Relaxed structures: In2GaSb2As

Films of In2GaSb2As were cut with (010) or (100) faces. Each has the bulk's composition, and bare surfaces. The in-plane lattice was held at the bulk's, and all atoms relaxed.

The (010) surface of In2GaSb2As (Imm2), 13.3 Å film, relaxed in PBEsol:
12
Lattice="4.4028 0 0 0 6.2226 0 0 0 23.8656" pbc="T T F"
Sb 2.201 1.73 6.215
In 0 0.293 7.116
Ga 2.201 3.101 8.488
As 0 4.401 8.647
Sb 2.201 1.556 10.663
In 0 6.031 10.75
In 2.201 2.919 13.115
Sb 0 4.667 13.202
As 2.201 1.29 15.219
Ga 0 6.212 15.377
In 2.201 3.405 16.75
Sb 0 4.841 17.651

The (100) surface of In2GaSb2As (Imm2), 8.8 Å film, relaxed in PBEsol:
24
Lattice="13.2681 0 0 0 6.2226 0 0 0 19.6039" pbc="T T F"
Sb 4.572 1.627 6.124
Sb 8.696 1.627 6.124
As 0 1.353 6.417
In 2.139 2.734 7.026
In 11.129 2.734 7.026
Ga 6.634 2.907 7.156
In 4.535 0.109 8.52
In 8.733 0.109 8.52
Ga 0 0.297 8.632
As 6.634 4.704 8.818
Sb 2.106 4.9 8.777
Sb 11.162 4.9 8.777
As 0 1.593 10.786
Sb 4.528 1.789 10.827
Sb 8.74 1.789 10.827
Ga 6.634 3.408 10.972
In 2.099 3.22 11.084
In 11.169 3.22 11.084
Ga 0 6.019 12.448
In 4.495 5.846 12.577
In 8.773 5.846 12.577
As 6.634 4.464 13.187
Sb 2.062 4.739 13.48
Sb 11.207 4.739 13.48
